Relaxed structures: RbLiClBr

In RbLiClBr, every Cl atom was replaced by F or I. Each began in the structure of RbLiClBr, and the atoms and the lattice relaxed within its symmetry.

RbLiClBr (R3m), unstable to distortion according to a learned potential, relaxed in PBEsol (ABINIT):
{"group": "R3m", "cell": {"a": 4.144, "c": 21.603}, "sites": [["Br", "3a", 0, 0, 0.7303], ["Cl", "3a", 0, 0, 0.2677], ["Li", "3a", 0, 0, 0.9979], ["Rb", "3a", 0, 0, 0.5041]]}
